Computed properties of Sr2Rh2GeSi (P4mm)

The starting structure is a calculated one from the Open Quantum Materials Database.

How was it computed?
r2SCAN: meta-GGA DFT (VASP), gave the structure
HSE06: hybrid DFT (VASP), at the r2SCAN geometry
PBEsol: plane-wave DFT (VASP), relaxed for itself
PET-OMat-S: machine-learned potential, relaxed for itself

Computing times, on virtual CPUs of a shared Intel Xeon server
Method | k-points | One run
r2SCAN (VASP) | 9×9×4 | not given
r2SCAN (GPAW) | 9×9×4 | 2.5 min on 4 CPUs
PBEsol (VASP) | 9×9×4 | not given
MS2 (GPAW) | 9×9×4 | 5.7 min on 2 CPUs
HSE06 (VASP) | 8×8×4 | not given
PET-OMat-S | n/a | under 1 s on 1 CPU
PBEsol+DMFT (w2dynamics) | 10×10×4 | not given
One run is the wall time to compute the 6-atom cell from scratch, at fixed geometry with those k-points, plus any analysis of its bands, orbitals and charges, which differs between methods. HSE06 (VASP) takes its exact exchange from every second k-point along each axis. DMFT's k-points and times are for primitive cells, which can have fewer atoms, and one run covers its bands and all the iterations of its loop.

HSE06 tends to make a metal's bands too wide and its moments too large, so a GGA is often nearer to measurement. The density of states is a broadened average over interpolated bands, and can be 20% or more from the value at the Fermi level itself. The k-mesh alone can make changes of about 3% in the density of states, so its trend here is hardly resolved.

Where are the atoms?
data_Sr2Rh2GeSi
_symmetry_space_group_name_H-M 'P4mm'
_symmetry_Int_Tables_number 99
_cell_length_a 4.109
_cell_length_b 4.109
_cell_length_c 8.94
_cell_angle_alpha 90
_cell_angle_beta 90
_cell_angle_gamma 90
loop_
_atom_site_label
_atom_site_fract_x
_atom_site_fract_y
_atom_site_fract_z
Si1 0.5 0.5 0.8272
Ge1 0 0 0.5438
Sr1 0 0 0.9955
Sr2 0.5 0.5 0.3874
Rh1 0 0.5 0.6959

What does the calculation predict?
Property | r2SCAN | HSE06 | PBEsol | PET-OMat-S
Formation energy (eV/atom) | −0.809 | n/a | −0.760 | −0.741
Volume per atom (Å³) | 25.15 | n/a | 23.56 | 24.94
Bulk modulus (GPa) | n/a | n/a | 38 | 54
Density of states at E_F (states/eV per atom) | 0.48 | 0.38 | 0.53 | n/a
Shear modulus (GPa) | n/a | n/a | 31 | 37
Debye temperature from elasticity (K) | n/a | n/a | 268 | 297
Highest phonon at Γ (cm⁻¹) | n/a | n/a | 353 | 338

It has no band gap in r2SCAN. It has none in HSE06 either. Dynamical mean-field theory (PBEsol+DMFT in w2dynamics; U = 4.5 eV and J = 0.67 eV on Rh d) describes the paramagnet at 600 K. Such results depend on U and J. The paramagnet is a Fermi liquid. It has a mass enhancement of 1.0 and no large unscreened d moment.

What is known of its stability?
At 0 K, PBEsol finds no imaginary vibration at the zone centre.